Relaxed structures: ZnO

In ZnO, one Zn atom in 16 was replaced by Al, Cu or Y. All runs used one cell of 32 atoms, in which the atoms and the lattice relaxed.

Cu substituting for Zn in ZnO (F-43m), 1 in 16, relaxed in PBEsol (Quantum ESPRESSO):
{"group": "I-43m", "cell": {"a": 9.094}, "sites": [["Cu", "2a", 0, 0, 0], ["O", "8c", 0.1257, 0.1257, 0.1257], ["O", "24g", 0.1248, 0.3749, 0.3749], ["Zn", "6b", 0, 0, 0.5], ["Zn", "24g", 0.0002, 0.2494, 0.7506]]}

Y substituting for Zn in ZnO (F-43m), 1 in 16, relaxed in PBEsol (Quantum ESPRESSO):
{"group": "I-43m", "cell": {"a": 9.202}, "sites": [["O", "8c", 0.1337, 0.1337, 0.1337], ["O", "24g", 0.1228, 0.1228, 0.6276], ["Y", "2a", 0, 0, 0], ["Zn", "6b", 0, 0, 0.5], ["Zn", "24g", 0.0005, 0.2558, 0.2558]]}
